Pb2FeNb6O18 (R3)

The starting structure is that of PbNb2O6 (R3), with the Pb on one of its sites replaced by Fe.

VASP relaxed the atoms and the lattice in PBE+U, with PBE PAW potentials (O, Fe_pv, Nb_pv, Pb_d), a 520 eV cutoff, Gaussian smearing of 0.05 eV, U = 5.3 eV on Fe d and 3×3×3 k-points along the computed cell's own vectors. r2SCAN was run once at that geometry, with no U, from the same starting spins. The spins are collinear and spin–orbit coupling is left out, so no moment has an orbital part. An atom's moment is the part within a sphere round it, so the atoms' moments needn't add up to the cell's. In a test, such moments on V to Ni lay typically 0.2 to 0.4 μB from measured ordered moments.

Computing times, on virtual CPUs of a shared Intel Xeon server
Method | k-points | Work | Runs | Total CPU time
PBE+U (VASP) | 3×3×3 | 1 cell of 27 atoms, relaxed | 3 | 35 min
r2SCAN (VASP) | 3×3×3 | 1 cell of 27 atoms, fixed geometry | 1 | 45 min
A total includes any relaxation, mostly from another method's geometry, and further runs for band edges, spin states, other properties or references, whose cells and meshes can differ.

The atoms moved far, or the cell changed much in shape, as it relaxed. So its bonds may not be those of the starting structure. The PBE+U formation energy is against the pure elements, each relaxed by the same method but with no U on Fe. It includes the fitted corrections of Wang et al. (2021) that the Materials Project uses: −0.687 eV for each O and −2.256 eV for each Fe. In a test on known compounds, such values lay typically 0.05 eV per atom from measured enthalpies, and over 0.18 in one case of ten. It doesn't show whether the crystal is stable against other compounds.

The crystal is trigonal, R3 (No. 146, hexagonal axes), with a = 10.764 Å, c = 11.926 Å. These and the sites are of the conventional cell, and the computed one has 27 atoms.

Element | Site | Position | Spin moment in PBE+U (μB) | Spin moment in r2SCAN (μB)
O | 9b | 0.0090, 0.2891, 0.3177 | 0.00 | 0.00
O | 9b | 0.2819, 0.2854, 0.3224 | 0.00 | 0.00
O | 9b | 0.1022, 0.2028, 0.1249 | 0.03 | 0.06
O | 9b | 0.3587, 0.1793, 0.1268 | 0.00 | 0.00
O | 9b | 0.1856, 0.0930, 0.5071 | 0.00 | 0.00
O | 9b | 0.5113, 0.0227, 0.1830 | 0.00 | 0.00
Fe | 3a | 0, 0, 0.0932 | 3.70 | 3.58
Nb | 9b | 0.0166, 0.3372, 0.1331 | 0.01 | 0.02
Nb | 9b | 0.3171, 0.3304, 0.1735 | 0.01 | 0.01
Pb | 3a | 0, 0, 0.6424 | 0.00 | 0.00
Pb | 3a | 0, 0, 0.3592 | 0.00 | −0.01

Net spin moment of the 27-atom cell: PBE+U gives 4.00 μB, r2SCAN gives 4.00 μB
Formation energy: PBE+U gives −2.716 eV/atom
Volume: PBE+U gives 14.77 Å³ per atom

In PBE+U the state given has parallel spins, and a gap at the computed k-points. Its spins started with sizes of 5 μB on Fe and 0.6 μB on Nb. The crystal was relaxed from a start with parallel spins. No other order was tried, so the true one is left open. The relaxation kept the symmetry of the atoms and their starting spins. Any distortions of under 0.02 Å were then averaged out.